Tetragonal Fe7Mn3PdNi3 from first principles

Fe7Mn3PdNi3 was derived from Fe7Co3PdNi3 (P4mm; itself made from CoFe by substitution) by replacing Co by Mn.

The DFT code relaxed the cell in PBEsol, with the DFT code's soft PAW datasets, plane waves to 420 eV, Gaussian smearing of 0.1 eV. A copy was also relaxed with the machine-learned potential PET-OMat-S and r2SCAN.

Computing times, on virtual CPUs of a shared AMD EPYC server
Method | k-points | One run
PBEsol | 12×12×1 | 2.5 min on 1 CPU
r2SCAN | 12×12×1 | 2.4 min on 1 CPU
PET-OMat-S | n/a | under 1 s on 1 CPU
One run is the wall time to compute the 14-atom cell from scratch, at fixed geometry with those k-points, plus any analysis of its bands, orbitals and charges, which differs between methods.

The formation energy's elemental references include antiferromagnetic fcc Mn. The density of states is a broadened average over interpolated bands, and can be 20% or more from the value at the Fermi level itself. The spins were started parallel, and another order may lie lower.

Property | Method and value
Formation energy (eV/atom) | PET-OMat-S gives 0.006
Spin moment per atom (μB) | r2SCAN gives 2.40
Volume per atom (Å³) | PET-OMat-S gives 11.34
Bulk modulus (GPa) | PET-OMat-S gives 152
Density of states within 0.4 eV of E_F (states/eV per atom) | r2SCAN gives 0.63

The hybrid HSE06 in a DFT program has no result, as it relaxes the parent to another structure. The hybrid HSE12s in a DFT program has no result, as it relaxes the parent to another structure.

At 0 K, PBEsol finds no imaginary vibration at the zone centre.

The crystal is tetragonal (P4mm). Its primitive cell in extended XYZ format, in Å:
14
Lattice="2.4876 0 0 0 2.4876 0 0 0 24.7473" pbc="T T T"
Fe 0 0 24.483
Fe 0 0 3.715
Fe 0 0 7.214
Fe 0 0 10.719
Fe 0 0 14.144
Fe 0 0 17.645
Fe 0 0 21.066
Mn 1.244 1.244 12.435
Mn 1.244 1.244 19.375
Mn 1.244 1.244 22.764
Ni 1.244 1.244 5.458
Ni 1.244 1.244 8.971
Ni 1.244 1.244 15.899
Pd 1.244 1.244 1.718